Relaxed structures: Ga2TaSbO8

In Ga2TaSbO8, one Ga atom in 8 was replaced by Ge or Sn. All runs used one cell of 48 atoms, in which the atoms and the lattice relaxed.

Ga2TaSbO8 (Cmmm), relaxed in r2SCANh:
{"group": "Cmmm", "cell": {"a": 6.4, "b": 6.589, "c": 6.099}, "sites": [["Ga", "4k", 0, 0, 0.2493], ["O", "4g", 0.1947, 0, 0], ["O", "4h", 0.1955, 0, 0.5], ["O", "8n", 0, 0.3048, 0.2499], ["Sb", "2c", 0, 0.5, 0.5], ["Ta", "2b", 0, 0.5, 0]]}

Ge substituting for Ga in Ga2TaSbO8 (Cmmm), 1 in 8, spin-polarized, relaxed in r2SCAN:
{"group": "Fmm2", "cell": {"a": 12.88, "b": 13.147, "c": 12.278}, "sites": [["Ga", "4a", 0, 0, 0.3753], ["Ga", "4a", 0, 0, 0.6259], ["Ga", "4a", 0, 0, 0.876], ["Ga", "8b", 0.25, 0.25, 0.1241], ["Ga", "8b", 0.25, 0.25, 0.3758], ["Ge", "4a", 0, 0, 0.1238], ["O", "8c", 0, 0.1484, 0.1243], ["O", "8c", 0, 0.1515, 0.3757], ["O", "8c", 0, 0.1518, 0.8757], ["O", "8c", 0, 0.1538, 0.6245], ["O", "8d", 0.0944, 0, 0.2449], ["O", "8d", 0.0951, 0, 0.0068], ["O", "8d", 0.0959, 0, 0.7506], ["O", "8d", 0.0965, 0, 0.5002], ["O", "16e", 0.1521, 0.2496, 0], ["O", "16e", 0.1525, 0.2491, 0.2501], ["O", "16e", 0.249, 0.0982, 0.6236], ["O", "16e", 0.2498, 0.0974, 0.8757], ["Sb", "8c", 0, 0.2497, 0.2501], ["Sb", "8d", 0.2487, 0, 0.749], ["Ta", "8c", 0, 0.2496, 0.4992], ["Ta", "8d", 0.2474, 0, 0.4999]]}

Ge substituting for Ga in Ga2TaSbO8 (Cmmm), 1 in 8, spin-polarized, relaxed in PBEsol:
{"group": "Fmm2", "cell": {"a": 12.9, "b": 13.192, "c": 12.3}, "sites": [["Ga", "4a", 0, 0, 0.3757], ["Ga", "4a", 0, 0, 0.6253], ["Ga", "4a", 0, 0, 0.8764], ["Ga", "8b", 0.25, 0.25, 0.1237], ["Ga", "8b", 0.25, 0.25, 0.3763], ["Ge", "4a", 0, 0, 0.1234], ["O", "8c", 0, 0.1486, 0.1233], ["O", "8c", 0, 0.1515, 0.3766], ["O", "8c", 0, 0.1517, 0.8766], ["O", "8c", 0, 0.1537, 0.6236], ["O", "8d", 0.0941, 0, 0.2452], ["O", "8d", 0.0953, 0, 0.0064], ["O", "8d", 0.0954, 0, 0.7505], ["O", "8d", 0.0966, 0, 0.5001], ["O", "16e", 0.1522, 0.2496, 0], ["O", "16e", 0.1532, 0.249, 0.2501], ["O", "16e", 0.249, 0.0981, 0.6227], ["O", "16e", 0.2496, 0.0973, 0.8767], ["Sb", "8c", 0, 0.2498, 0.2502], ["Sb", "8d", 0.2486, 0, 0.7491], ["Ta", "8c", 0, 0.2496, 0.4992], ["Ta", "8d", 0.2474, 0, 0.5]]}

Sn substituting for Ga in Ga2TaSbO8 (Cmmm), 1 in 8, spin-polarized, relaxed in r2SCAN:
{"group": "Fmm2", "cell": {"a": 12.934, "b": 13.237, "c": 12.34}, "sites": [["Ga", "4a", 0, 0, 0.3782], ["Ga", "4a", 0, 0, 0.6251], ["Ga", "4a", 0, 0, 0.8727], ["Ga", "8b", 0.25, 0.25, 0.1244], ["Ga", "8b", 0.25, 0.25, 0.3759], ["O", "8c", 0, 0.1508, 0.624], ["O", "8c", 0, 0.1518, 0.3739], ["O", "8c", 0, 0.1525, 0.8774], ["O", "8c", 0, 0.156, 0.1245], ["O", "8d", 0.0957, 0, 0.7494], ["O", "8d", 0.0964, 0, 0.5005], ["O", "8d", 0.0983, 0, 0.2542], ["O", "8d", 0.0985, 0, 0.9954], ["O", "16e", 0.1522, 0.2487, 0.5004], ["O", "16e", 0.1528, 0.2489, 0.7501], ["O", "16e", 0.2484, 0.0969, 0.1243], ["O", "16e", 0.2498, 0.0975, 0.3761], ["Sb", "8c", 0, 0.2464, 0.7503], ["Sb", "8d", 0.2474, 0, 0.7506], ["Sn", "4a", 0, 0, 0.1239], ["Ta", "8c", 0, 0.2452, 0.498], ["Ta", "8d", 0.2466, 0, 0.4997]]}

Sn substituting for Ga in Ga2TaSbO8 (Cmmm), 1 in 8, spin-polarized, relaxed in PBEsol:
{"group": "Fmm2", "cell": {"a": 12.954, "b": 13.282, "c": 12.362}, "sites": [["Ga", "4a", 0, 0, 0.3786], ["Ga", "4a", 0, 0, 0.6246], ["Ga", "4a", 0, 0, 0.8731], ["Ga", "8b", 0.25, 0.25, 0.1239], ["Ga", "8b", 0.25, 0.25, 0.3764], ["O", "8c", 0, 0.1508, 0.623], ["O", "8c", 0, 0.1517, 0.3747], ["O", "8c", 0, 0.1525, 0.8785], ["O", "8c", 0, 0.1561, 0.1234], ["O", "8d", 0.0951, 0, 0.7493], ["O", "8d", 0.0965, 0, 0.5006], ["O", "8d", 0.0979, 0, 0.2545], ["O", "8d", 0.0987, 0, 0.9951], ["O", "16e", 0.1523, 0.2485, 0.5004], ["O", "16e", 0.1535, 0.2488, 0.7501], ["O", "16e", 0.2483, 0.0968, 0.1234], ["O", "16e", 0.2497, 0.0974, 0.3771], ["Sb", "8c", 0, 0.2463, 0.7503], ["Sb", "8d", 0.2474, 0, 0.7506], ["Sn", "4a", 0, 0, 0.1236], ["Ta", "8c", 0, 0.2452, 0.4979], ["Ta", "8d", 0.2467, 0, 0.4997]]}
